Relaxed structures: Pt5Ga3

In Pt5Ga3, a fraction x of the Ga atoms was replaced by In. Every composition used one cell of 16 atoms with 6 of these sites, and the atoms and the lattice relaxed.

Pt5Ga3 (Pbam), relaxed in GAM (VASP):
{"group": "Pbam", "cell": {"a": 5.508, "b": 10.871, "c": 4.074}, "sites": [["Ga", "2c", 0, 0.5, 0], ["Ga", "4h", 0.1826, 0.8608, 0.5], ["Pt", "2a", 0, 0, 0], ["Pt", "4g", 0.0728, 0.2633, 0], ["Pt", "4h", 0.1997, 0.6085, 0.5]]}

Pt10InGa5 (P2/m), relaxed in PBEsol (our DFT code):
{"group": "P2/m", "cell": {"a": 5.548, "b": 3.923, "c": 11.094, "beta": 90.94}, "sites": [["Ga", "1d", 0.5, 0, 0], ["Ga", "2n", 0.1793, 0.5, 0.1381], ["Ga", "2n", 0.3134, 0.5, 0.6469], ["In", "1c", 0, 0, 0.5], ["Pt", "1a", 0, 0, 0], ["Pt", "1g", 0.5, 0, 0.5], ["Pt", "2m", 0.0633, 0, 0.7409], ["Pt", "2m", 0.4407, 0, 0.2255], ["Pt", "2n", 0.2351, 0.5, 0.3754], ["Pt", "2n", 0.2878, 0.5, 0.8956]]}

Pt10InGa5 (P2/m), relaxed in GAM (VASP):
{"group": "P2/m", "cell": {"a": 5.578, "b": 4.062, "c": 11.081, "beta": 91.2}, "sites": [["Ga", "1d", 0.5, 0, 0], ["Ga", "2n", 0.1891, 0.5, 0.1356], ["Ga", "2n", 0.305, 0.5, 0.6426], ["In", "1c", 0, 0, 0.5], ["Pt", "1a", 0, 0, 0], ["Pt", "1g", 0.5, 0, 0.5], ["Pt", "2m", 0.0606, 0, 0.7457], ["Pt", "2m", 0.4417, 0, 0.2333], ["Pt", "2n", 0.2244, 0.5, 0.3785], ["Pt", "2n", 0.2964, 0.5, 0.8937]]}

Pt10InGa5 (P2/m), relaxed in HSE06 (our DFT code):
{"group": "P2/m", "cell": {"a": 5.577, "b": 3.938, "c": 11.111, "beta": 90.97}, "sites": [["Ga", "1d", 0.5, 0, 0], ["Ga", "2n", 0.1741, 0.5, 0.1395], ["Ga", "2n", 0.3187, 0.5, 0.6484], ["In", "1c", 0, 0, 0.5], ["Pt", "1a", 0, 0, 0], ["Pt", "1g", 0.5, 0, 0.5], ["Pt", "2m", 0.0655, 0, 0.7406], ["Pt", "2m", 0.4389, 0, 0.2249], ["Pt", "2n", 0.2329, 0.5, 0.3762], ["Pt", "2n", 0.2904, 0.5, 0.8965]]}

Pt5In2Ga (Pbam), relaxed in PBEsol (our DFT code):
{"group": "Pbam", "cell": {"a": 5.581, "b": 11.092, "c": 4.134}, "sites": [["Ga", "2c", 0, 0.5, 0], ["In", "4h", 0.1836, 0.8551, 0.5], ["Pt", "2a", 0, 0, 0], ["Pt", "4g", 0.0405, 0.2654, 0], ["Pt", "4h", 0.1975, 0.5989, 0.5]]}

Pt5In2Ga (Pbam), relaxed in GAM (VASP):
{"group": "Pbam", "cell": {"a": 5.662, "b": 11.194, "c": 4.241}, "sites": [["Ga", "2c", 0, 0.5, 0], ["In", "4h", 0.1829, 0.8591, 0.5], ["Pt", "2a", 0, 0, 0], ["Pt", "4g", 0.0607, 0.2608, 0], ["Pt", "4h", 0.1904, 0.6042, 0.5]]}

Pt5In2Ga (Pbam), relaxed in HSE06 (our DFT code):
{"group": "Pbam", "cell": {"a": 5.613, "b": 11.112, "c": 4.152}, "sites": [["Ga", "2c", 0, 0.5, 0], ["In", "4h", 0.1797, 0.8541, 0.5], ["Pt", "2a", 0, 0, 0], ["Pt", "4g", 0.0432, 0.2669, 0], ["Pt", "4h", 0.1966, 0.5978, 0.5]]}

Pt10In5Ga (P2/m), relaxed in PBEsol (our DFT code):
{"group": "P2/m", "cell": {"a": 5.659, "b": 4.098, "c": 11.25, "beta": 91.28}, "sites": [["Ga", "1c", 0, 0, 0.5], ["In", "1d", 0.5, 0, 0], ["In", "2n", 0.2011, 0.5, 0.8566], ["In", "2n", 0.3072, 0.5, 0.3608], ["Pt", "1a", 0, 0, 0], ["Pt", "1g", 0.5, 0, 0.5], ["Pt", "2m", 0.0364, 0, 0.2664], ["Pt", "2m", 0.4593, 0, 0.7544], ["Pt", "2n", 0.2026, 0.5, 0.6013], ["Pt", "2n", 0.2744, 0.5, 0.1142]]}

Pt10In5Ga (P2/m), relaxed in GAM (VASP):
{"group": "P2/m", "cell": {"a": 5.722, "b": 4.234, "c": 11.362, "beta": 91.58}, "sites": [["Ga", "1c", 0, 0, 0.5], ["In", "1d", 0.5, 0, 0], ["In", "2n", 0.1968, 0.5, 0.8584], ["In", "2n", 0.3104, 0.5, 0.3633], ["Pt", "1a", 0, 0, 0], ["Pt", "1g", 0.5, 0, 0.5], ["Pt", "2m", 0.0524, 0, 0.2626], ["Pt", "2m", 0.4452, 0, 0.7521], ["Pt", "2n", 0.1937, 0.5, 0.6045], ["Pt", "2n", 0.2863, 0.5, 0.1152]]}

Pt10In5Ga (P2/m), relaxed in HSE06 (our DFT code):
{"group": "P2/m", "cell": {"a": 5.687, "b": 4.124, "c": 11.268, "beta": 91.61}, "sites": [["Ga", "1c", 0, 0, 0.5], ["In", "1d", 0.5, 0, 0], ["In", "2n", 0.1952, 0.5, 0.8551], ["In", "2n", 0.3125, 0.5, 0.3595], ["Pt", "1a", 0, 0, 0], ["Pt", "1g", 0.5, 0, 0.5], ["Pt", "2m", 0.0395, 0, 0.2684], ["Pt", "2m", 0.4559, 0, 0.7554], ["Pt", "2n", 0.1998, 0.5, 0.5998], ["Pt", "2n", 0.2772, 0.5, 0.1126]]}

Pt5In3 (Pbam), relaxed in PBEsol (our DFT code):
{"group": "Pbam", "cell": {"a": 5.704, "b": 11.353, "c": 4.105}, "sites": [["In", "2c", 0, 0.5, 0], ["In", "4h", 0.2066, 0.8603, 0.5], ["Pt", "2a", 0, 0, 0], ["Pt", "4g", 0.0324, 0.2568, 0], ["Pt", "4h", 0.228, 0.6137, 0.5]]}

Pt5In3 (Pbam), relaxed in GAM (VASP):
{"group": "Pbam", "cell": {"a": 5.774, "b": 11.492, "c": 4.241}, "sites": [["In", "2c", 0, 0.5, 0], ["In", "4h", 0.202, 0.8621, 0.5], ["Pt", "2a", 0, 0, 0], ["Pt", "4g", 0.0455, 0.2543, 0], ["Pt", "4h", 0.2164, 0.6148, 0.5]]}

Pt5In3 (Pbam), relaxed in HSE06 (our DFT code):
{"group": "Pbam", "cell": {"a": 5.733, "b": 11.388, "c": 4.125}, "sites": [["In", "2c", 0, 0.5, 0], ["In", "4h", 0.2006, 0.8591, 0.5], ["Pt", "2a", 0, 0, 0], ["Pt", "4g", 0.0372, 0.2578, 0], ["Pt", "4h", 0.2245, 0.6125, 0.5]]}
